Relaxed structures: Mg2ZnO3

In Mg2ZnO3, one Mg atom in 8 was replaced by Na, In or Bi. All runs used one cell of 24 atoms, in which the atoms and the lattice relaxed.

Na substituting for Mg in Mg2ZnO3 (P-3m1), 1 in 8, spin-polarized, relaxed in r2SCAN:
{"group": "P3m1", "cell": {"a": 6.01, "c": 7.347}, "sites": [["Mg", "1b", "1/3", "2/3", 0.3331], ["Mg", "3d", 0.0031, 0.5015, 0.6613], ["Mg", "3d", 0.329, 0.1645, 0.3382], ["Na", "1a", 0, 0, 0.6679], ["O", "1a", 0, 0, 0.1692], ["O", "1b", "1/3", "2/3", 0.8278], ["O", "1c", "2/3", "1/3", 0.5007], ["O", "3d", 0.1731, 0.3462, 0.4912], ["O", "3d", 0.3522, 0.1761, 0.8411], ["O", "3d", 0.5015, 0.003, 0.1683], ["Zn", "1c", "2/3", "1/3", 0.005], ["Zn", "3d", 0.1661, 0.3322, 0.9986]]}

In substituting for Mg in Mg2ZnO3 (P-3m1), 1 in 8, relaxed in r2SCAN:
{"group": "P3m1", "cell": {"a": 6.099, "c": 7.44}, "sites": [["In", "1a", 0, 0, 0.6692], ["Mg", "1b", "1/3", "2/3", 0.3302], ["Mg", "3d", 0.3366, 0.1683, 0.329], ["Mg", "3d", 0.5002, 0.0004, 0.6663], ["O", "1a", 0, 0, 0.1736], ["O", "1b", "1/3", "2/3", 0.8254], ["O", "1c", "2/3", "1/3", 0.4987], ["O", "3d", 0.0014, 0.5007, 0.1737], ["O", "3d", 0.171, 0.3421, 0.4941], ["O", "3d", 0.3463, 0.1732, 0.8319], ["Zn", "1c", "2/3", "1/3", 0.0043], ["Zn", "3d", 0.169, 0.338, 0.0046]]}

Bi substituting for Mg in Mg2ZnO3 (P-3m1), 1 in 8, relaxed in r2SCAN:
{"group": "P3m1", "cell": {"a": 6.2, "c": 7.502}, "sites": [["Bi", "1a", 0, 0, 0.6787], ["Mg", "1b", "1/3", "2/3", 0.3299], ["Mg", "3d", 0.0004, 0.5002, 0.6644], ["Mg", "3d", 0.3379, 0.169, 0.3268], ["O", "1a", 0, 0, 0.1769], ["O", "1b", "1/3", "2/3", 0.8249], ["O", "1c", "2/3", "1/3", 0.495], ["O", "3d", 0.0005, 0.5003, 0.1726], ["O", "3d", 0.1772, 0.3544, 0.4891], ["O", "3d", 0.3652, 0.1826, 0.8333], ["Zn", "1c", "2/3", "1/3", 0.005], ["Zn", "3d", 0.172, 0.3439, 0.0103]]}
